Relaxed structures: In3GaAs3Sb

In In3GaAs3Sb, one Ga atom in 4 was replaced by Al or Fe. All runs used one cell of 32 atoms, in which the atoms and the lattice relaxed.

In3GaAs3Sb (P1), relaxed in r2SCAN:
32
Lattice="5.9007 -2.1552 7.3848 7.2 6.467 0.0099 -1.3031 8.6272 7.3801" pbc="T T T"
As 7.237 6.467 0.087
Ga 0.517 2.155 1.371
Sb 3.121 2.158 1.812
In 3.98 4.313 3.311
As 6.604 4.312 3.627
As 6.603 8.625 3.628
In 7.248 2.155 5.081
In 7.247 6.468 5.082
In 7.246 10.78 5.084
As 2.658 4.314 5.552
As 9.859 6.469 5.56
As 2.657 8.627 5.553
In 3.357 2.157 6.877
In 10.558 4.312 6.885
In 3.357 6.469 6.878
In 3.356 10.782 6.88
As 5.937 2.157 7.464
As 5.936 6.469 7.465
As 5.935 10.782 7.466
Ga 6.417 4.312 8.757
Ga 6.416 8.624 8.759
Ga 6.415 12.936 8.76
Sb 9.021 4.315 9.198
Sb 1.819 6.473 9.191
Sb 9.02 8.627 9.199
In 9.879 6.47 10.697
In 2.678 8.628 10.69
In 9.878 10.783 10.698
As 5.302 4.315 11.004
As 5.302 8.627 11.005
In 5.946 6.47 12.46
As 8.556 10.784 12.939

In3GaAs3Sb (P1), relaxed in PBEsol:
32
Lattice="5.8778 -2.146 7.3531 7.1724 6.4413 0.0102 -1.2994 8.5948 7.3508" pbc="T T T"
As 7.212 6.441 0.086
Ga 0.513 2.146 1.363
Sb 3.109 2.15 1.804
In 3.965 4.297 3.298
As 6.578 4.296 3.613
As 6.577 8.591 3.615
In 7.218 2.147 5.06
In 7.217 6.442 5.062
In 7.216 10.738 5.064
As 2.644 4.298 5.53
As 9.818 6.444 5.538
As 2.643 8.594 5.532
In 3.346 2.149 6.849
In 10.52 4.295 6.858
In 3.345 6.445 6.851
In 3.344 10.74 6.853
As 5.917 2.15 7.431
As 5.915 6.445 7.433
As 5.914 10.741 7.435
Ga 6.39 4.295 8.718
Ga 6.389 8.591 8.72
Ga 6.388 12.886 8.722
Sb 8.985 4.3 9.159
Sb 1.81 6.449 9.153
Sb 8.984 8.595 9.161
In 2.667 8.596 10.647
In 9.841 6.446 10.653
In 9.84 10.742 10.655
As 5.281 4.3 10.959
As 5.28 8.595 10.961
In 5.92 6.446 12.409
As 8.52 10.743 12.887

In3GaAs3Sb (P1), relaxed in r2SCAN+rVV10:
32
Lattice="5.8767 -2.1447 7.351 7.17 6.4357 0.0106 -1.2971 8.5856 7.346" pbc="T T T"
As 7.208 6.435 0.088
Ga 0.513 2.144 1.363
Sb 3.105 2.148 1.803
In 3.966 4.293 3.296
As 6.578 4.291 3.61
As 6.577 8.583 3.611
In 7.218 2.145 5.059
In 7.217 6.436 5.06
In 7.216 10.728 5.062
As 2.646 4.293 5.527
As 9.817 6.438 5.536
As 2.645 8.585 5.528
In 3.345 2.147 6.847
In 3.344 6.438 6.848
In 3.343 10.73 6.849
In 10.516 4.291 6.856
As 5.914 2.147 7.43
As 5.913 6.438 7.431
As 5.912 10.73 7.432
Ga 6.389 4.291 8.715
Ga 6.388 8.582 8.717
Ga 6.387 12.874 8.718
Sb 1.809 6.442 9.148
Sb 8.981 4.295 9.156
Sb 8.98 8.586 9.157
In 9.841 6.44 10.649
In 2.67 8.587 10.641
In 9.84 10.731 10.65
As 5.283 4.294 10.953
As 5.282 8.586 10.955
In 5.922 6.439 12.404
As 8.521 10.732 12.881

In3GaAs3Sb (P1), relaxed in PBE0-1/3:
32
Lattice="5.8475 -2.1534 7.3149 7.1393 6.4604 0.0061 -1.2904 8.6124 7.3074" pbc="T T T"
As 7.173 6.459 0.081
Ga 0.527 2.152 1.358
Sb 3.106 2.156 1.806
In 3.933 4.309 3.264
As 6.545 4.307 3.598
As 6.545 8.613 3.598
In 7.189 2.153 5.025
In 7.19 6.459 5.025
In 7.19 10.766 5.024
As 2.637 4.306 5.504
As 9.776 6.46 5.51
As 2.637 8.613 5.503
In 3.314 2.152 6.805
In 10.453 4.306 6.811
In 3.315 6.459 6.804
In 3.315 10.765 6.804
As 5.882 2.152 7.389
As 5.882 6.459 7.389
As 5.883 10.765 7.389
Ga 6.374 4.305 8.673
Ga 6.375 8.612 8.672
Ga 6.375 12.918 8.672
Sb 8.954 4.309 9.12
Sb 1.815 6.461 9.113
Sb 8.954 8.615 9.12
In 9.781 6.462 10.578
In 2.642 8.615 10.572
In 9.781 10.768 10.578
As 5.254 4.306 10.906
As 5.254 8.612 10.906
In 5.898 6.459 12.333
As 8.485 10.766 12.818

In3GaAs3Sb (P1), relaxed in HSE06:
32
Lattice="5.9005 -2.1555 7.3873 7.195 6.4691 0.0141 -1.3045 8.6374 7.3864" pbc="T T T"
As 7.23 6.469 0.088
Ga 0.52 2.157 1.373
Sb 3.127 2.16 1.816
In 3.975 4.316 3.313
As 6.599 4.315 3.636
As 6.596 8.63 3.639
In 7.244 2.156 5.085
In 7.242 6.471 5.088
In 7.239 10.787 5.091
As 2.655 4.32 5.556
As 9.852 6.473 5.567
As 2.652 8.635 5.559
In 3.354 2.16 6.879
In 10.551 4.313 6.89
In 3.351 6.475 6.882
In 3.349 10.791 6.885
As 5.933 2.16 7.465
As 5.931 6.476 7.468
As 5.928 10.791 7.471
Ga 6.418 4.317 8.763
Ga 6.416 8.632 8.767
Ga 6.413 12.948 8.77
Sb 9.025 4.32 9.207
Sb 1.825 6.482 9.199
Sb 9.023 8.636 9.21
In 9.873 6.476 10.704
In 2.673 8.637 10.697
In 9.871 10.791 10.707
As 5.299 4.321 11.016
As 5.297 8.637 11.019
In 5.942 6.478 12.468
As 8.55 10.795 12.95

Al substituting for Ga in In3GaAs3Sb (P1), 1 in 4, relaxed in r2SCAN:
32
Lattice="5.9018 -2.1551 7.3831 7.2012 6.4661 0.01 -1.303 8.6258 7.3779" pbc="T T T"
As 7.239 6.466 0.088
Ga 0.52 2.155 1.372
Sb 3.124 2.156 1.811
In 3.98 4.312 3.31
As 6.605 4.312 3.627
As 6.605 8.623 3.628
In 7.249 2.155 5.08
In 7.248 6.466 5.083
In 7.247 10.779 5.083
As 2.659 8.626 5.549
As 2.658 4.312 5.551
As 9.859 6.469 5.562
In 3.36 2.157 6.881
In 10.561 4.309 6.883
In 3.358 6.468 6.873
In 3.357 10.782 6.875
As 5.94 2.156 7.462
As 5.938 6.469 7.466
As 5.937 10.78 7.467
Ga 6.42 4.309 8.755
Al 6.398 8.623 8.751
Ga 6.419 12.937 8.759
Sb 9.024 4.314 9.195
Sb 1.822 6.471 9.188
Sb 9.013 8.625 9.195
In 9.884 6.473 10.691
In 2.678 8.626 10.691
In 9.884 10.777 10.691
As 5.305 4.314 11.002
As 5.303 8.626 11.001
In 5.948 6.469 12.458
As 8.559 10.781 12.932

Al substituting for Ga in In3GaAs3Sb (P1), 1 in 4, relaxed in PBEsol:
32
Lattice="5.879 -2.1462 7.3527 7.1737 6.4415 0.0103 -1.2993 8.5947 7.3499" pbc="T T T"
As 7.215 6.442 0.087
Ga 0.516 2.146 1.364
Sb 3.112 2.149 1.804
In 3.965 4.297 3.299
As 6.579 4.296 3.613
As 6.579 8.591 3.615
In 7.22 2.147 5.06
In 7.218 6.442 5.062
In 7.218 10.738 5.063
As 2.644 4.296 5.531
As 9.819 6.445 5.542
As 2.647 8.595 5.53
In 3.346 6.444 6.848
In 3.348 2.149 6.855
In 10.523 4.293 6.856
In 3.346 10.743 6.851
As 5.92 2.148 7.431
As 5.917 6.441 7.433
As 5.917 10.745 7.435
Ga 6.393 4.291 8.718
Al 6.368 8.592 8.713
Ga 6.392 12.891 8.722
Sb 8.989 4.3 9.158
Sb 1.814 6.45 9.152
Sb 8.977 8.595 9.158
In 9.846 6.45 10.649
In 2.667 8.596 10.651
In 9.845 10.738 10.651
As 5.284 4.3 10.959
As 5.281 8.595 10.963
In 5.924 6.445 12.409
As 8.522 10.743 12.882

Al substituting for Ga in In3GaAs3Sb (P1), 1 in 4, relaxed in r2SCAN+rVV10:
32
Lattice="5.878 -2.1448 7.3497 7.1715 6.4356 0.0105 -1.2972 8.5854 7.3443" pbc="T T T"
As 7.211 6.436 0.089
Ga 0.515 2.144 1.364
Sb 3.108 2.146 1.802
In 3.966 4.292 3.296
As 6.579 4.292 3.61
As 6.58 8.582 3.612
In 7.219 2.145 5.059
In 7.218 6.435 5.061
In 7.217 10.728 5.061
As 2.646 4.291 5.526
As 9.818 6.438 5.539
As 2.648 8.586 5.524
In 3.345 6.436 6.843
In 3.345 10.732 6.845
In 3.348 2.147 6.851
In 10.52 4.289 6.853
As 5.918 2.146 7.429
As 5.914 6.436 7.431
As 5.914 10.732 7.433
Ga 6.392 4.288 8.714
Al 6.369 8.583 8.709
Ga 6.39 12.877 8.717
Sb 1.812 6.442 9.146
Sb 8.985 4.294 9.153
Sb 8.974 8.585 9.153
In 9.847 6.443 10.643
In 2.669 8.586 10.643
In 9.846 10.727 10.644
As 5.286 4.294 10.952
As 5.283 8.585 10.953
In 5.925 6.439 12.403
As 8.523 10.732 12.873

Al substituting for Ga in In3GaAs3Sb (P1), 1 in 4, relaxed in PBE0-1/3:
32
Lattice="5.8569 -2.1505 7.3187 7.1484 6.4539 0.0087 -1.2888 8.6031 7.3089" pbc="T T T"
As 7.181 6.455 0.084
Ga 0.53 2.151 1.361
Sb 3.112 2.151 1.805
In 3.943 4.303 3.267
As 6.554 4.303 3.603
As 6.554 8.605 3.603
In 7.2 2.151 5.032
In 7.2 6.453 5.032
In 7.201 10.756 5.032
As 2.641 4.3 5.504
As 9.788 6.455 5.514
As 2.645 8.604 5.501
In 3.323 2.15 6.813
In 10.471 4.301 6.815
In 3.325 6.451 6.804
In 3.326 10.756 6.805
As 5.89 2.15 7.394
As 5.892 6.451 7.396
As 5.893 10.757 7.396
Ga 6.386 4.297 8.679
Al 6.366 8.603 8.671
Ga 6.388 12.909 8.678
Sb 8.969 4.304 9.123
Sb 1.822 6.454 9.114
Sb 8.957 8.606 9.121
In 9.801 6.458 10.581
In 2.654 8.603 10.579
In 9.802 10.752 10.58
As 5.263 4.303 10.912
As 5.266 8.604 10.91
In 5.912 6.453 12.342
As 8.5 10.755 12.818

Al substituting for Ga in In3GaAs3Sb (P1), 1 in 4, relaxed in HSE06:
32
Lattice="5.8686 -2.1606 7.3482 7.1684 6.4968 0.0079 -1.3009 8.6688 7.3534" pbc="T T T"
As 7.208 6.491 0.082
Ga 0.527 2.161 1.367
Sb 3.121 2.181 1.816
In 3.947 4.347 3.285
As 6.572 4.331 3.618
As 6.57 8.663 3.621
In 7.214 2.162 5.048
In 7.214 6.497 5.053
In 7.214 10.828 5.057
As 2.645 4.335 5.538
As 9.813 6.502 5.542
As 2.646 8.668 5.537
In 3.325 2.168 6.849
In 10.496 4.332 6.844
In 3.327 6.5 6.843
In 3.327 10.832 6.847
As 5.906 2.164 7.425
As 5.908 6.496 7.433
As 5.907 10.825 7.436
Ga 6.396 4.327 8.719
Al 6.371 8.661 8.711
Ga 6.395 12.996 8.725
Sb 8.991 4.353 9.166
Sb 1.821 6.517 9.166
Sb 8.97 8.683 9.167
In 9.815 6.523 10.631
In 2.647 8.683 10.637
In 9.815 10.841 10.634
As 5.27 4.336 10.964
As 5.273 8.667 10.961
In 5.914 6.502 12.398
As 8.513 10.837 12.887

Fe substituting for Ga in In3GaAs3Sb (P1), 1 in 4, spin-polarized, relaxed in r2SCAN:
32
Lattice="5.8788 -2.1552 7.374 7.1773 6.4661 0.0064 -1.301 8.6244 7.3708" pbc="T T T"
As 7.218 6.474 0.089
Ga 0.523 2.154 1.38
Sb 3.126 2.148 1.809
In 3.973 4.306 3.31
As 6.594 4.304 3.614
As 6.583 8.63 3.627
In 7.213 2.145 5.08
In 7.209 6.457 5.077
In 7.218 10.793 5.081
As 2.659 8.627 5.544
As 2.651 4.309 5.551
As 9.821 6.471 5.556
In 3.324 2.155 6.897
In 10.522 4.309 6.867
In 3.373 6.465 6.863
In 3.369 10.785 6.867
As 5.909 2.146 7.466
As 5.948 6.465 7.474
As 5.947 10.784 7.476
Ga 6.395 4.3 8.733
Fe 6.302 8.626 8.704
Ga 6.402 12.945 8.733
Sb 8.994 4.313 9.186
Sb 1.827 6.475 9.176
Sb 8.859 8.625 9.163
In 9.84 6.493 10.664
In 2.691 8.624 10.693
In 9.838 10.76 10.662
As 5.283 4.315 10.98
As 5.32 8.623 10.97
In 5.924 6.474 12.446
As 8.526 10.776 12.912

Fe substituting for Ga in In3GaAs3Sb (P1), 1 in 4, spin-polarized, relaxed in PBEsol:
32
Lattice="5.8693 -2.1371 7.345 7.1584 6.4092 0.0114 -1.2908 8.5466 7.3336" pbc="T T T"
As 0.041 0.007 0.075
Ga 0.52 2.134 1.37
Sb 3.118 2.12 1.798
In 3.973 4.263 3.311
As 6.582 4.263 3.599
As 6.574 8.557 3.617
In 7.19 2.109 5.054
In 7.181 6.397 5.07
In 7.203 10.7 5.077
As 2.647 4.271 5.54
As 9.788 6.418 5.543
As 2.652 8.553 5.514
In 10.502 4.268 6.842
In 3.391 6.415 6.84
In 3.387 10.686 6.84
In 3.32 2.134 6.899
As 5.902 2.125 7.432
As 5.953 6.443 7.465
As 5.951 10.652 7.462
Ga 6.383 4.27 8.684
Fe 6.276 8.55 8.652
Ga 6.386 12.819 8.682
Sb 1.825 6.415 9.132
Sb 8.763 8.549 9.112
Sb 8.977 4.28 9.151
In 9.838 6.461 10.621
In 9.836 10.645 10.616
In 2.717 8.543 10.665
As 5.285 4.274 10.929
As 5.34 8.542 10.868
In 5.914 6.427 12.384
As 8.508 10.672 12.85

Fe substituting for Ga in In3GaAs3Sb (P1), 1 in 4, spin-polarized, relaxed in r2SCAN+rVV10:
32
Lattice="5.8533 -2.1444 7.3393 7.145 6.4335 0.0072 -1.2952 8.582 7.3362" pbc="T T T"
As 7.187 6.443 0.09
Ga 0.519 2.144 1.373
Sb 3.11 2.136 1.8
In 3.958 4.284 3.296
As 6.567 4.281 3.596
As 6.555 8.588 3.612
In 7.18 2.134 5.058
In 7.176 6.423 5.053
In 7.186 10.74 5.059
As 2.639 4.287 5.527
As 9.776 6.439 5.532
As 2.648 8.584 5.519
In 10.476 4.287 6.836
In 3.362 6.432 6.832
In 3.357 10.732 6.836
In 3.309 2.144 6.87
As 5.884 2.135 7.432
As 5.926 6.431 7.439
As 5.923 10.732 7.441
Ga 6.366 4.278 8.69
Fe 6.263 8.583 8.658
Ga 6.372 12.881 8.69
Sb 8.953 4.292 9.143
Sb 1.817 6.444 9.132
Sb 8.806 8.582 9.119
In 9.799 6.465 10.614
In 2.684 8.581 10.646
In 9.797 10.703 10.611
As 5.263 4.295 10.928
As 5.301 8.58 10.919
In 5.899 6.442 12.39
As 8.487 10.723 12.851
